Relaxed structures: InGaSe2

Films of InGaSe2 with (100) faces were cut to different thicknesses. Each has the bulk's composition, and bare surfaces. Indices refer to the conventional cell of the ordered crystal (I4/mcm). The in-plane lattice was held at the bulk's, and all atoms relaxed.

InGaSe2 (I4/mcm), relaxed in r2SCAN+D3(BJ)-ATM (our DFT code):
{"group": "I4/mcm", "cell": {"a": 8.169, "c": 6.059}, "sites": [["Ga", "4b", 0, 0.5, 0.25], ["In", "4c", 0, 0, 0], ["Se", "8h", 0.1623, 0.3377, 0]]}

InGaSe2 (I4/mcm), relaxed in LDA (CP2K):
{"group": "I4/mcm", "cell": {"a": 8.001, "c": 6.024}, "sites": [["Ga", "4b", 0, 0.5, 0.25], ["In", "4c", 0, 0, 0], ["Se", "8h", 0.1661, 0.3339, 0]]}

The (100) surface of InGaSe2 (I4/mcm), 4.0 Å film, relaxed in r2SCAN (our DFT code):
8
Lattice="8.23 0 0 0 6.0963 0 0 0 15.6699" pbc="T T F"
Se 5.484 1.524 6.546
Se 2.746 4.572 6.546
Ga 4.115 0 7.835
In 0 1.524 7.835
Ga 4.115 3.048 7.835
In 0 4.572 7.835
Se 2.746 1.524 9.124
Se 5.484 4.572 9.124

The (100) surface of InGaSe2 (I4/mcm), 4.0 Å film, relaxed in PBEsol (our DFT code):
8
Lattice="8.0977 0 0 0 6.0556 0 0 0 15.6699" pbc="T T F"
Se 5.407 1.514 6.526
Se 2.691 4.542 6.526
Ga 4.049 0 7.835
In 0 1.514 7.835
Ga 4.049 3.028 7.835
In 0 4.542 7.835
Se 2.691 1.514 9.144
Se 5.407 4.542 9.144

The (100) surface of InGaSe2 (I4/mcm), 4.0 Å film, relaxed in r2SCAN+D3(BJ)-ATM (our DFT code):
8
Lattice="8.1691 0 0 0 6.0596 0 0 0 15.6699" pbc="T T F"
Se 5.446 1.515 6.533
Se 2.723 4.545 6.533
Ga 4.085 0 7.835
In 0 1.515 7.835
Ga 4.085 3.03 7.835
In 0 4.545 7.835
Se 2.723 1.515 9.137
Se 5.446 4.545 9.137

The (100) surface of InGaSe2 (I4/mcm), 4.0 Å film, relaxed in LDA (CP2K):
8
Lattice="8.0007 0 0 0 6.0252 0 0 0 15.6699" pbc="T T F"
Se 5.351 1.506 6.535
Se 2.65 4.519 6.535
Ga 4 0 7.835
In 0 1.506 7.835
Ga 4 3.013 7.835
In 0 4.519 7.835
Se 2.65 1.506 9.135
Se 5.351 4.519 9.135

The (100) surface of InGaSe2 (I4/mcm), 8.1 Å film, relaxed in r2SCAN (our DFT code):
16
Lattice="8.23 0 0 0 6.0963 0 0 0 19.7186" pbc="T T F"
Se 5.383 1.524 6.6
Se 2.847 4.572 6.6
In 7.952 1.524 7.81
In 0.278 4.572 7.81
Ga 4.115 0 7.964
Ga 4.115 3.048 7.964
Se 2.774 1.524 9.286
Se 5.456 4.572 9.286
Se 6.889 1.524 10.433
Se 1.341 4.572 10.433
Ga 0 0 11.755
Ga 0 3.048 11.755
In 3.837 1.524 11.909
In 4.393 4.572 11.909
Se 1.268 1.524 13.118
Se 6.962 4.572 13.118

The (100) surface of InGaSe2 (I4/mcm), 8.1 Å film, relaxed in PBEsol (our DFT code):
16
Lattice="8.0977 0 0 0 6.0556 0 0 0 19.7186" pbc="T T F"
Se 5.306 1.514 6.603
Se 2.792 4.542 6.603
In 7.846 1.514 7.836
In 0.252 4.542 7.836
Ga 4.049 0 7.985
Ga 4.049 3.028 7.985
Se 2.682 1.514 9.306
Se 5.415 4.542 9.306
Se 6.731 1.514 10.413
Se 1.366 4.542 10.413
Ga 0 0 11.733
Ga 0 3.028 11.733
In 3.797 1.514 11.883
In 4.301 4.542 11.883
Se 1.257 1.514 13.115
Se 6.841 4.542 13.115

The (100) surface of InGaSe2 (I4/mcm), 8.1 Å film, relaxed in r2SCAN+D3(BJ)-ATM (our DFT code):
16
Lattice="8.1691 0 0 0 6.0596 0 0 0 19.7186" pbc="T T F"
Se 5.349 1.515 6.6
Se 2.82 4.545 6.6
In 7.906 1.515 7.815
In 0.263 4.545 7.815
Ga 4.085 0 7.97
Ga 4.085 3.03 7.97
Se 2.743 1.515 9.295
Se 5.426 4.545 9.295
Se 6.828 1.515 10.424
Se 1.341 4.545 10.424
Ga 0 0 11.749
Ga 0 3.03 11.749
In 3.821 1.515 11.903
In 4.348 4.545 11.903
Se 1.265 1.515 13.118
Se 6.904 4.545 13.118

The (100) surface of InGaSe2 (I4/mcm), 8.1 Å film, relaxed in LDA (CP2K):
16
Lattice="8.0007 0 0 0 6.0252 0 0 0 19.7186" pbc="T T F"
Se 5.253 1.506 6.626
Se 2.747 4.519 6.626
In 7.77 1.506 7.857
In 0.231 4.519 7.857
Ga 4 0 7.996
Ga 4 3.013 7.996
Se 2.643 1.506 9.315
Se 5.358 4.519 9.315
Se 6.643 1.506 10.404
Se 1.357 4.519 10.404
Ga 0 0 11.723
Ga 0 3.013 11.723
In 3.769 1.506 11.861
In 4.231 4.519 11.861
Se 1.253 1.506 13.093
Se 6.748 4.519 13.093

The (100) surface of InGaSe2 (I4/mcm), 12.1 Å film, relaxed in r2SCAN (our DFT code):
24
Lattice="8.23 0 0 0 6.0963 0 0 0 23.7673" pbc="T T F"
Se 5.428 1.524 6.543
Se 2.802 4.572 6.543
In 7.988 1.524 7.844
In 0.242 4.572 7.844
Ga 4.115 0 7.869
Ga 4.115 3.048 7.869
Se 2.771 1.524 9.182
Se 5.459 4.572 9.182
Se 6.914 1.524 10.548
Se 1.316 4.572 10.548
Ga 0 0 11.884
In 4.115 1.524 11.884
Ga 0 3.048 11.884
In 4.115 4.572 11.884
Se 1.316 1.524 13.219
Se 6.914 4.572 13.219
Se 5.459 1.524 14.585
Se 2.771 4.572 14.585
Ga 4.115 0 15.898
In 0.242 1.524 15.924
Ga 4.115 3.048 15.898
In 7.988 4.572 15.924
Se 2.802 1.524 17.224
Se 5.428 4.572 17.224

The (100) surface of InGaSe2 (I4/mcm), 12.1 Å film, relaxed in PBEsol (our DFT code):
24
Lattice="8.0977 0 0 0 6.0556 0 0 0 23.7673" pbc="T T F"
Se 5.353 1.514 6.595
Se 2.745 4.542 6.595
Ga 4.049 0 7.933
In 7.9 1.514 7.898
Ga 4.049 3.028 7.933
In 0.198 4.542 7.898
Se 2.68 1.514 9.25
Se 5.418 4.542 9.25
Se 6.769 1.514 10.541
Se 1.329 4.542 10.541
Ga 0 0 11.884
In 4.049 1.514 11.884
Ga 0 3.028 11.884
In 4.049 4.542 11.884
Se 1.329 1.514 13.226
Se 6.769 4.542 13.226
Se 5.418 1.514 14.517
Se 2.68 4.542 14.517
Ga 4.049 0 15.834
Ga 4.049 3.028 15.834
In 0.198 1.514 15.869
In 7.9 4.542 15.869
Se 2.745 1.514 17.173
Se 5.353 4.542 17.173

The (100) surface of InGaSe2 (I4/mcm), 12.1 Å film, relaxed in r2SCAN+D3(BJ)-ATM (our DFT code):
24
Lattice="8.1691 0 0 0 6.0596 0 0 0 23.7673" pbc="T T F"
Se 5.392 1.515 6.561
Se 2.777 4.545 6.561
Ga 4.085 0 7.893
In 7.945 1.515 7.859
Ga 4.085 3.03 7.893
In 0.224 4.545 7.859
Se 2.737 1.515 9.209
Se 5.432 4.545 9.209
Se 6.854 1.515 10.546
Se 1.316 4.545 10.546
Ga 0 0 11.884
In 4.085 1.515 11.884
Ga 0 3.03 11.884
In 4.085 4.545 11.884
Se 1.316 1.515 13.221
Se 6.854 4.545 13.221
Se 5.432 1.515 14.558
Se 2.737 4.545 14.558
Ga 4.085 0 15.874
In 0.224 1.515 15.908
Ga 4.085 3.03 15.874
In 7.945 4.545 15.908
Se 2.777 1.515 17.207
Se 5.392 4.545 17.207

The (100) surface of InGaSe2 (I4/mcm), 12.1 Å film, relaxed in LDA (CP2K):
24
Lattice="8.0007 0 0 0 6.0252 0 0 0 23.7673" pbc="T T F"
Se 5.298 1.506 6.648
Se 2.703 4.519 6.648
In 7.826 1.506 7.939
In 0.175 4.519 7.939
Ga 4 0 7.974
Ga 4 3.013 7.974
Se 2.638 1.506 9.289
Se 5.363 4.519 9.289
Se 6.681 1.506 10.545
Se 1.32 4.519 10.545
Ga 0 0 11.884
In 4 1.506 11.884
Ga 0 3.013 11.884
In 4 4.519 11.884
Se 1.32 1.506 13.223
Se 6.681 4.519 13.223
Se 5.363 1.506 14.478
Se 2.638 4.519 14.478
Ga 4 0 15.793
In 0.175 1.506 15.829
Ga 4 3.013 15.793
In 7.826 4.519 15.829
Se 2.703 1.506 17.12
Se 5.298 4.519 17.12
